Trigonal FeVO2F4 from first principles

The starting structure is that of VOF2 (P31), with the V on one of its sites replaced by Fe.

Method
VASP relaxed the atoms and the lattice in PBE+U, with PBE PAW potentials (O, F, V_pv, Fe_pv), a 520 eV cutoff, Gaussian smearing of 0.05 eV, U = 3.25 eV on V d, U = 5.3 eV on Fe d and 5×5×2 k-points along the computed cell's own vectors. r2SCAN was run once at that geometry, with no U, from the same starting spins. The spins are collinear and spin–orbit coupling is left out, so no moment has an orbital part. An atom's moment is the part within a sphere round it, so the atoms' moments needn't add up to the cell's. In a test, such moments on V to Ni lay typically 0.2 to 0.4 μB from measured ordered moments. In a test, a search of spin orders like the one below ended with antiparallel spins for three in four known antiferromagnets, and with parallel ones for seven in eight ferromagnets.

Computing times, on virtual CPUs of a shared Intel Xeon server
Method | k-points | Work | Runs | Total CPU time
PBE+U (VASP) | 5×5×2 | 1 cell of 24 atoms, relaxed | 7 | 4.3 h
r2SCAN (VASP) | 5×5×2 | 1 cell of 24 atoms, fixed geometry | 1 | 2.7 h
A total includes any relaxation, mostly from another method's geometry, and further runs for band edges, spin states, other properties or references, whose cells and meshes can differ.

The PBE+U formation energy is against the pure elements, each relaxed by the same method but with no U on V or Fe. It includes the fitted corrections of Wang et al. (2021) that the Materials Project uses: −0.687 eV for each O, −0.462 eV for each F, −1.700 eV for each V and −2.256 eV for each Fe. In a test on known compounds, such values lay typically 0.05 eV per atom from measured enthalpies, and over 0.18 in one case of ten. It doesn't show whether the crystal is stable against other compounds.

Structure
The crystal is trigonal (P31). Its 24-atom cell in JSON:
{"lattice_angstrom": [[5.3214, 0.0, 0.0], [-2.6607, 4.6085, 0.0], [0.0, 0.0, 13.2705]], "species": ["O", "O", "O", "O", "O", "O", "F", "F", "F", "F", "F", "F", "F", "F", "F", "F", "F", "F", "V", "V", "V", "Fe", "Fe", "Fe"], "fractional": [[0.6974, 0.5826, 0.9223], [0.4174, 0.1148, 0.2556], [0.8852, 0.3026, 0.589], [0.4758, 0.7021, 0.7447], [0.2263, 0.5242, 0.4114], [0.2979, 0.7737, 0.078], [0.0188, 0.1105, 0.7491], [0.5837, 0.2339, 0.7492], [0.6502, 0.4163, 0.4159], [0.8895, 0.9083, 0.0825], [0.7838, 0.7665, 0.5857], [0.9828, 0.2162, 0.2524], [0.2335, 0.0172, 0.919], [0.5438, 0.6488, 0.2493], [0.0917, 0.9812, 0.4158], [0.7661, 0.3498, 0.0826], [0.105, 0.4562, 0.916], [0.3512, 0.895, 0.5827], [0.9991, 0.6866, 0.9999], [0.6875, 0.0009, 0.6666], [0.3134, 0.3125, 0.3332], [0.0091, 0.6238, 0.4997], [0.3762, 0.3853, 0.833], [0.6147, 0.9909, 0.1663]]}

Spin moments in μB, in the same order of atoms:
PBE+U: 0.08 −0.08 0.10 0.10 0.08 −0.07 0.04 0.05 0.05 −0.03 0.04 −0.03 0.03 −0.05 0.03 −0.05 0.05 0.06 −0.01 0.16 0.02 4.35 4.35 −4.34
r2SCAN: 0.12 −0.11 0.17 0.17 0.12 −0.11 0.05 0.07 0.06 −0.04 0.04 −0.04 0.04 −0.06 0.04 −0.06 0.06 0.07 −0.02 0.14 0.02 4.15 4.15 −4.14

Results
Property | Method and value
Net spin moment of the 24-atom cell | PBE+U gives 5.00 μB, r2SCAN gives 4.99 μB
Formation energy | PBE+U gives −2.461 eV/atom
Volume | PBE+U gives 13.56 Å³ per atom

In PBE+U the state given has antiparallel spins that don't cancel, and a gap at the computed k-points. Its spins started with sizes of 5 μB on Fe. The crystal was first relaxed from a start with parallel spins, and one other pattern of signs was then tried at that geometry. That lay 15 meV per atom of Fe below the first state, so it was relaxed in its turn and is the one given. The first had parallel spins, with a net moment of 15.00 μB for this cell. An order that wasn't tried may lie lower. The relaxation kept the symmetry of the atoms and their starting spins. Any distortions of under 0.02 Å were then averaged out.